PtAg2Au2 (P2/m)

PtAg2Au2 was derived from PtAu4 (R-3m; itself made from Au by substitution) by making a 1 + 1 superlattice of Au and Ag (11-20) planes ({110} on the underlying cubic axes).

Structure relaxed by PBEsol in the program VASP. Relaxed separately: the machine-learned potential PET-OMat-S.

Computing times, on virtual CPUs of a shared server
Method | k-points | One run
PBEsol (VASP) | 12×7×3 | 3.1 min on 2 CPUs
LAK (VASP) | 12×7×3 | 3.6 min on 6 CPUs
PET-OMat-S | n/a | under 1 s on 1 CPU
One run is the wall time to compute the 10-atom cell from scratch, at fixed geometry with those k-points, plus any analysis of its bands, orbitals and charges, which differs between methods.

The density of states is a broadened average over interpolated bands, and can be 20% or more from the value at the Fermi level itself.

The crystal is monoclinic (P2/m). Its primitive cell in POSCAR format:
PtAg2Au2
1.0
0 0 -2.8202
0.7082 -4.8718 0
-11.8699 0.0573 0
Pt Ag Au
2 4 4
Direct
0 0.5 0.5
0.5 0 0.5
0 0.3003 0.8977
0 0.6997 0.1023
0 0.0994 0.3025
0 0.9006 0.6975
0.5 0.8001 0.8993
0.5 0.1999 0.1007
0.5 0.5996 0.3031
0.5 0.4004 0.6969

Property | Method and value
Formation energy (eV/atom) | PBEsol gives −0.044, PET-OMat-S gives −0.058
Volume per atom (Å³) | PBEsol gives 16.30, PET-OMat-S gives 17.20
Bulk modulus (GPa) | PET-OMat-S gives 133
Density of states within 0.4 eV of E_F (states/eV per atom) | PBEsol gives 0.35

It has no band gap in PBEsol.

At 0 K, PET-OMat-S finds no imaginary vibration in a supercell of 80 atoms.